Relaxed structures: Nb2InC

In Nb2InC, one In atom in 8 was replaced by Al or Sn. All runs used one cell of 32 atoms, in which the atoms and the lattice relaxed.

Al substituting for In in Nb2InC (P63/mmc), 1 in 8, relaxed in PBEsol (Quantum ESPRESSO):
{"group": "P-6m2", "cell": {"a": 6.314, "c": 14.25}, "sites": [["Al", "1a", 0, 0, 0], ["C", "2i", "2/3", "1/3", 0.2479], ["C", "6n", 0.1665, 0.333, 0.2487], ["In", "1d", "1/3", "2/3", 0.5], ["In", "3j", 0.0013, 0.5007, 0], ["In", "3k", 0.3337, 0.1669, 0.5], ["Nb", "2g", 0, 0, 0.3317], ["Nb", "2h", "1/3", "2/3", 0.1665], ["Nb", "6n", 0.3313, 0.1656, 0.1649], ["Nb", "6n", 0.5003, 0.0006, 0.3315]]}

Sn substituting for In in Nb2InC (P63/mmc), 1 in 8, relaxed in PBEsol (Quantum ESPRESSO):
{"group": "P-6m2", "cell": {"a": 6.335, "c": 14.262}, "sites": [["C", "2i", "2/3", "1/3", 0.2491], ["C", "6n", 0.1666, 0.3331, 0.2496], ["In", "1d", "1/3", "2/3", 0.5], ["In", "3j", 0.0018, 0.5009, 0], ["In", "3k", 0.3334, 0.1667, 0.5], ["Nb", "2g", 0, 0, 0.3321], ["Nb", "2h", "1/3", "2/3", 0.1671], ["Nb", "6n", 0.3324, 0.1662, 0.1661], ["Nb", "6n", 0.5001, 0.0003, 0.332], ["Sn", "1a", 0, 0, 0]]}
